Relaxed structures: Pd3Pt2NiSi3

In Pd3Pt2NiSi3, every Pt atom was replaced by Co, Ru or Ir. Each began in the structure of Pd3Pt2NiSi3, and the atoms and the lattice relaxed within its symmetry.

Pd3Pt2NiSi3 (Pm), relaxed in PBEsol (VASP):
{"group": "Pm", "cell": {"a": 6.292, "b": 3.511, "c": 6.344, "beta": 119.49}, "sites": [["Ni", "1a", 0.2547, 0, 0.9992], ["Pd", "1a", 0.002, 0, 0.2668], ["Pd", "1b", 0.0305, 0.5, 0.6246], ["Pd", "1b", 0.3928, 0.5, 0.3743], ["Pt", "1a", 0.734, 0, 0.7299], ["Pt", "1b", 0.5983, 0.5, 0.0099], ["Si", "1a", 0.3336, 0, 0.6799], ["Si", "1a", 0.6505, 0, 0.3187], ["Si", "1b", 0.0036, 0.5, 0.9967]]}

Pd3Pt2NiSi3 (Pm), relaxed in vdW-DF-C09 (SIESTA):
{"group": "Pm", "cell": {"a": 6.341, "b": 3.502, "c": 6.395, "beta": 119.58}, "sites": [["Ni", "1a", 0.2558, 0, 0.999], ["Pd", "1a", 0.0026, 0, 0.2664], ["Pd", "1b", 0.0251, 0.5, 0.6198], ["Pd", "1b", 0.393, 0.5, 0.3778], ["Pt", "1a", 0.7345, 0, 0.7308], ["Pt", "1b", 0.5979, 0.5, 0.01], ["Si", "1a", 0.3333, 0, 0.6796], ["Si", "1a", 0.6518, 0, 0.3197], ["Si", "1b", 0.0059, 0.5, 0.997]]}

Pd3Co2NiSi3 (Pm), spin-polarized, relaxed in vdW-DF-C09 (SIESTA):
{"group": "Pm", "cell": {"a": 6.014, "b": 3.503, "c": 6.125, "beta": 118.55}, "sites": [["Co", "1a", 0.7431, 0, 0.9974], ["Co", "1b", 0.9785, 0.5, 0.3928], ["Ni", "1a", 0.0003, 0, 0.7451], ["Pd", "1a", 0.2596, 0, 0.2607], ["Pd", "1b", 0.3989, 0.5, 0.9894], ["Pd", "1b", 0.6084, 0.5, 0.6015], ["Si", "1a", 0.3306, 0, 0.6722], ["Si", "1a", 0.6975, 0, 0.3387], ["Si", "1b", 0.983, 0.5, 0.0021]]}

Pd3Ru2NiSi3 (Pm), relaxed in vdW-DF-C09 (SIESTA):
{"group": "Pm", "cell": {"a": 6.111, "b": 3.714, "c": 6.128, "beta": 119.79}, "sites": [["Ni", "1a", 0.2482, 0, 0.0003], ["Pd", "1a", 0.0077, 0, 0.2675], ["Pd", "1b", 0.025, 0.5, 0.6088], ["Pd", "1b", 0.4024, 0.5, 0.3872], ["Ru", "1a", 0.7504, 0, 0.7389], ["Ru", "1b", 0.5781, 0.5, 0.9944], ["Si", "1a", 0.3507, 0, 0.6946], ["Si", "1a", 0.6507, 0, 0.3182], ["Si", "1b", 0.9869, 0.5, 0.9901]]}

Pd3Ir2NiSi3 (Pm), relaxed in r2SCAN (VASP):
{"group": "Pm", "cell": {"a": 6.133, "b": 3.677, "c": 6.211, "beta": 118.83}, "sites": [["Ir", "1a", 0.7308, 0, 0.7423], ["Ir", "1b", 0.0107, 0.5, 0.5912], ["Ni", "1a", 0.9995, 0, 0.2466], ["Pd", "1a", 0.2701, 0, 0.0033], ["Pd", "1b", 0.3679, 0.5, 0.388], ["Pd", "1b", 0.6314, 0.5, 0.053], ["Si", "1a", 0.3098, 0, 0.6435], ["Si", "1a", 0.6928, 0, 0.3504], ["Si", "1b", 0.9869, 0.5, 0.9818]]}

Pd3Ir2NiSi3 (Pm), relaxed in vdW-DF-C09 (SIESTA):
{"group": "Pm", "cell": {"a": 6.195, "b": 3.635, "c": 6.226, "beta": 119.52}, "sites": [["Ir", "1a", 0.7351, 0, 0.7428], ["Ir", "1b", 0.0074, 0.5, 0.5892], ["Ni", "1a", 0.999, 0, 0.2496], ["Pd", "1a", 0.2692, 0, 0.0076], ["Pd", "1b", 0.3755, 0.5, 0.3943], ["Pd", "1b", 0.6171, 0.5, 0.03], ["Si", "1a", 0.316, 0, 0.6509], ["Si", "1a", 0.6901, 0, 0.3462], ["Si", "1b", 0.9906, 0.5, 0.9893]]}

Pd3Co2NiSi3 (Pm), held on the lattice of Pd3Pt2NiSi3, spin-polarized, relaxed in PBEsol (VASP):
{"group": "Pm", "cell": {"a": 6.292, "b": 3.511, "c": 6.344, "beta": 119.48}, "sites": [["Co", "1a", 0.7452, 0, 0.7461], ["Co", "1b", 0.582, 0.5, 0.9537], ["Ni", "1a", 0.268, 0, 0.0089], ["Pd", "1a", 0.9883, 0, 0.2572], ["Pd", "1b", 0.0195, 0.5, 0.6229], ["Pd", "1b", 0.4022, 0.5, 0.3965], ["Si", "1a", 0.3535, 0, 0.6882], ["Si", "1a", 0.6578, 0, 0.3407], ["Si", "1b", 0.9835, 0.5, 0.9856]]}

Pd3Co2NiSi3 (Pm), held on the lattice of Pd3Pt2NiSi3, spin-polarized, relaxed in vdW-DF-C09 (SIESTA):
{"group": "Pm", "cell": {"a": 6.341, "b": 3.503, "c": 6.394, "beta": 119.59}, "sites": [["Co", "1a", 0.7441, 0, 0.7455], ["Co", "1b", 0.5849, 0.5, 0.9633], ["Ni", "1a", 0.2659, 0, 0.0067], ["Pd", "1a", 0.9922, 0, 0.2591], ["Pd", "1b", 0.014, 0.5, 0.618], ["Pd", "1b", 0.4029, 0.5, 0.3954], ["Si", "1a", 0.3548, 0, 0.6904], ["Si", "1a", 0.6576, 0, 0.3369], ["Si", "1b", 0.9836, 0.5, 0.9847]]}
